Computed properties of Au5CuSn6 (P-3m1)

The starting structure is that of AuSn (P6_3/mmc), with 1/6 of the Au replaced by Cu in one ordered arrangement.

Structure relaxed by PBEsol in our DFT code. Relaxed separately: the machine-learned potential SevenNet-0, r2SCAN (our DFT code) and PBE (VASP).

Computing times, on virtual CPUs of a shared Intel Xeon (Granite Rapids) server
Method | k-points | One run
PBEsol (our DFT code) | 9×9×2 | 1.9 min on 1 CPU
PBE (VASP) | 9×9×2 | not given
r2SCAN (our DFT code) | 9×9×2 | 2.6 min on 1 CPU
SevenNet-0 | n/a | under 1 s on 1 CPU
One run is the wall time to compute the 12-atom cell from scratch, at fixed geometry with those k-points, plus any analysis of its bands, orbitals and charges, which differs between methods.

The density of states is a broadened average over interpolated bands, and can be 20% or more from the value at the Fermi level itself.

The crystal is trigonal (P-3m1). Its primitive cell in extended XYZ format, in Å:
12
Lattice="2.1516 -3.7266 0 2.1516 3.7266 0 0 0 16.2991" pbc="T T T"
Cu 0 0 8.15
Sn 2.152 1.242 4.174
Sn 2.152 -1.242 1.391
Sn 2.152 1.242 9.338
Sn 2.152 -1.242 6.961
Sn 2.152 1.242 14.908
Sn 2.152 -1.242 12.125
Au 0 0 2.788
Au 0 0 0
Au 0 0 5.583
Au 0 0 13.511
Au 0 0 10.716

Property | PBEsol | SevenNet-0 | r2SCAN | PBE
Formation energy (eV/atom) | −0.196 | −0.171 | −0.120 | −0.179
Volume per atom (Å³) | 21.78 | 23.06 | 22.20 | 22.94
Bulk modulus (GPa) | n/a | 70 | n/a | n/a
Density of states within 0.4 eV of E_F (states/eV per atom) | 0.33 | n/a | 0.32 | 0.35

It has no band gap in PBEsol. Local-orbital vdW-DF in the program SIESTA disagrees on the volume per atom, giving 25.23 Å³.

At 0 K, SevenNet-0 finds no imaginary vibration in a supercell of 48 atoms.